Relaxed structures: HfPtSe2Te2

In HfPtSe2Te2, one Te atom in 8 (next to 3 Pt) was replaced by Sb or Bi. All runs used one cell of 24 atoms, in which the atoms and the lattice relaxed.

Sb substituting for Te (next to 3 Pt) in HfPtSe2Te2 (P3m1), 1 in 8, relaxed in r2SCAN+D3(BJ):
{"group": "P3m1", "cell": {"a": 7.755, "c": 11.752}, "sites": [["Hf", "1c", "2/3", "1/3", 0.5152], ["Hf", "3d", 0.1665, 0.3331, 0.5168], ["Pt", "1c", "2/3", "1/3", 0.992], ["Pt", "3d", 0.1672, 0.3343, 0.992], ["Sb", "1a", 0, 0, 0.1088], ["Se", "1a", 0, 0, 0.6403], ["Se", "1b", "1/3", "2/3", 0.8743], ["Se", "3d", 0.3297, 0.1648, 0.8858], ["Se", "3d", 0.5003, 0.0006, 0.6395], ["Te", "1b", "1/3", "2/3", 0.3624], ["Te", "3d", 0.0018, 0.5009, 0.1074], ["Te", "3d", 0.3315, 0.1657, 0.3609]]}

Sb substituting for Te (next to 3 Pt) in HfPtSe2Te2 (P3m1), 1 in 8, relaxed in rVV10:
{"group": "P3m1", "cell": {"a": 7.888, "c": 11.829}, "sites": [["Hf", "1c", "2/3", "1/3", 0.5169], ["Hf", "3d", 0.1666, 0.3331, 0.5182], ["Pt", "1c", "2/3", "1/3", 0.9902], ["Pt", "3d", 0.167, 0.334, 0.9904], ["Sb", "1a", 0, 0, 0.1101], ["Se", "1a", 0, 0, 0.6427], ["Se", "1b", "1/3", "2/3", 0.8707], ["Se", "3d", 0.3297, 0.1648, 0.8819], ["Se", "3d", 0.5002, 0.0005, 0.6421], ["Te", "1b", "1/3", "2/3", 0.3627], ["Te", "3d", 0.0017, 0.5009, 0.1083], ["Te", "3d", 0.3317, 0.1659, 0.3614]]}

Bi substituting for Te (next to 3 Pt) in HfPtSe2Te2 (P3m1), 1 in 8, relaxed in r2SCAN+D3(BJ):
{"group": "P3m1", "cell": {"a": 7.768, "c": 11.825}, "sites": [["Bi", "1a", 0, 0, 0.1161], ["Hf", "1c", "2/3", "1/3", 0.5175], ["Hf", "3d", 0.1667, 0.3335, 0.5185], ["Pt", "1c", "2/3", "1/3", 0.9894], ["Pt", "3d", 0.1684, 0.3368, 0.9885], ["Se", "1a", 0, 0, 0.6408], ["Se", "1b", "1/3", "2/3", 0.8702], ["Se", "3d", 0.3286, 0.1643, 0.8851], ["Se", "3d", 0.5002, 0.0004, 0.6405], ["Te", "1b", "1/3", "2/3", 0.3648], ["Te", "3d", 0.0022, 0.5011, 0.1035], ["Te", "3d", 0.3324, 0.1662, 0.3643]]}

Bi substituting for Te (next to 3 Pt) in HfPtSe2Te2 (P3m1), 1 in 8, relaxed in rVV10:
{"group": "P3m1", "cell": {"a": 7.894, "c": 11.9}, "sites": [["Bi", "1a", 0, 0, 0.1189], ["Hf", "1c", "2/3", "1/3", 0.5186], ["Hf", "3d", 0.1667, 0.3335, 0.5193], ["Pt", "1c", "2/3", "1/3", 0.9881], ["Pt", "3d", 0.1683, 0.3365, 0.9874], ["Se", "1a", 0, 0, 0.6428], ["Se", "1b", "1/3", "2/3", 0.8669], ["Se", "3d", 0.3287, 0.1643, 0.8815], ["Se", "3d", 0.5001, 0.0002, 0.6426], ["Te", "1b", "1/3", "2/3", 0.3642], ["Te", "3d", 0.0021, 0.501, 0.1054], ["Te", "3d", 0.3327, 0.1663, 0.364]]}
